Hexagonal Ti6InPb from first principles

The starting structure is that of Ti3In (P6_3/mmc), with half of the In replaced by Pb in one ordered arrangement.

The geometry is from LDA (GPAW, 550 eV cutoff) under symmetry constraints. Values from the machine-learned potential PET-OMAD-S follow a separate relaxation.

Computing times, on virtual CPUs of a shared server
Method | k-points | One run
LDA (GPAW) | 8×8×8 | 2.9 min on 4 CPUs
PET-OMAD-S | n/a | under 1 s on 1 CPU
One run is the wall time to compute the 8-atom cell from scratch, at fixed geometry with those k-points, plus any analysis of its bands, orbitals and charges, which differs between methods.

The density of states is a broadened average over interpolated bands, and can be 20% or more from the value at the Fermi level itself. The orbitals' densities at the program's own Fermi level add up to more than the LDA density of states. Two such values in three are over 10% too low, and some by half.

data_Ti6InPb
_symmetry_space_group_name_H-M 'P-6m2'
_symmetry_Int_Tables_number 187
_cell_length_a 5.791
_cell_length_b 5.791
_cell_length_c 4.693
_cell_angle_alpha 90
_cell_angle_beta 90
_cell_angle_gamma 120
loop_
_atom_site_label
_atom_site_fract_x
_atom_site_fract_y
_atom_site_fract_z
Ti1 0.0063 0.5032 0
Ti2 0.1707 0.3414 0.5
In1 0.6667 0.3333 0.5
Pb1 0 0 0

At 0 K, PET-OMAD-S finds it unstable against strain.

Property | Method and value
Formation energy (eV/atom) | LDA gives −0.185, PET-OMAD-S gives −0.151
Volume per atom (Å³) | LDA gives 17.04, PET-OMAD-S gives 17.70
Density of states at E_F (states/eV per atom) | LDA gives 0.86

It has no band gap in LDA, and the states at the Fermi level are mainly Ti d.